Monoclinic Na3LiV8O16 from first principles

The starting structure is that of NaV2O4 (Pm), with the Na on one of its sites replaced by Li.

VASP relaxed the atoms and the lattice in PBE+U, with PBE PAW potentials (Li_sv, O, Na_pv, V_pv), a 520 eV cutoff, Gaussian smearing of 0.05 eV, U = 3.25 eV on V d and 3×8×2 k-points along the computed cell's own vectors. r2SCAN was run once at that geometry, with no U, from the same starting spins. The spins are collinear and spin–orbit coupling is left out, so no moment has an orbital part. An atom's moment is the part within a sphere round it, so the atoms' moments needn't add up to the cell's. In a test, such moments on V to Ni lay typically 0.2 to 0.4 μB from measured ordered moments. In a test, a search of spin orders like the one below ended with antiparallel spins for three in four known antiferromagnets, and with parallel ones for seven in eight ferromagnets.

Computing times, on virtual CPUs of a shared server
Method | k-points | Work | Runs | Total CPU time
PBE+U (VASP) | 3×8×2 | 1 cell of 28 atoms, relaxed | 6 | 12 h
r2SCAN (VASP) | 3×8×2 | 1 cell of 28 atoms, fixed geometry | 1 | 2.8 h
A total includes any relaxation, mostly from another method's geometry, and further runs for band edges, spin states, other properties or references, whose cells and meshes can differ.

The PBE+U formation energy is against the pure elements, each relaxed by the same method but with no U on V. It includes the fitted corrections of Wang et al. (2021) that the Materials Project uses: −0.687 eV for each O and −1.700 eV for each V. In a test on known compounds, such values lay typically 0.05 eV per atom from measured enthalpies, and over 0.18 in one case of ten. It doesn't show whether the crystal is stable against other compounds.

The crystal is monoclinic (Pm). Its 28-atom cell in fractional coordinates:
a, b, c = 9.15, 3.032, 10.693 Å; α, β, γ = 90°, 89.89°, 90°
Li 0.7543 0.5 0.388
O 0.4784 0 0.78
O 0.9781 0 0.7169
O 0.0064 0.5 0.2803
O 0.5104 0.5 0.2179
O 0.4285 0.5 0.5612
O 0.586 0 0.4187
O 0.0745 0 0.079
O 0.9264 0.5 0.9349
O 0.1055 0.5 0.5222
O 0.8787 0 0.484
O 0.3825 0 0.0116
O 0.6067 0.5 0.9742
O 0.7179 0.5 0.6505
O 0.2972 0 0.3552
O 0.7935 0 0.1389
O 0.2173 0.5 0.8467
Na 0.2545 0.5 0.1488
Na 0.2486 0 0.6471
Na 0.7479 0 0.8514
V 0.439 0.5 0.383
V 0.0743 0 0.3942
V 0.9212 0.5 0.6081
V 0.4203 0.5 0.8908
V 0.5722 0 0.6065
V 0.0715 0 0.8932
V 0.9313 0.5 0.1141
V 0.577 0 0.1025

Spin moments in μB, in the same order of atoms:
PBE+U: 0.00 −0.03 −0.03 −0.06 −0.08 −0.04 −0.01 −0.01 −0.04 −0.04 0.00 −0.01 −0.04 −0.06 −0.03 −0.03 −0.06 0.00 0.00 0.00 1.18 1.86 1.12 1.11 1.87 1.88 1.15 1.84
r2SCAN: 0.00 −0.05 −0.05 −0.09 −0.09 −0.04 0.00 −0.03 −0.04 −0.04 0.00 0.00 −0.04 −0.08 −0.04 −0.08 −0.08 0.00 0.00 0.00 1.31 1.70 1.26 1.26 1.73 1.73 1.33 1.68

Net spin moment of the 28-atom cell: PBE+U gives 12.00 μB, r2SCAN gives 12.00 μB
Formation energy: PBE+U gives −2.456 eV/atom
Volume: PBE+U gives 10.59 Å³ per atom

In PBE+U the state given has parallel spins, and a gap at the computed k-points. Its spins started with sizes of 3 μB on V. The crystal was first relaxed from a start with parallel spins, and two other patterns of signs were then tried at that geometry. The first state is the one given. The nearest other had antiparallel spins that cancel, and lay 76 meV per atom of V above it. An order that wasn't tried may lie lower. The relaxation kept the symmetry of the atoms and their starting spins. Any distortions of under 0.02 Å were then averaged out.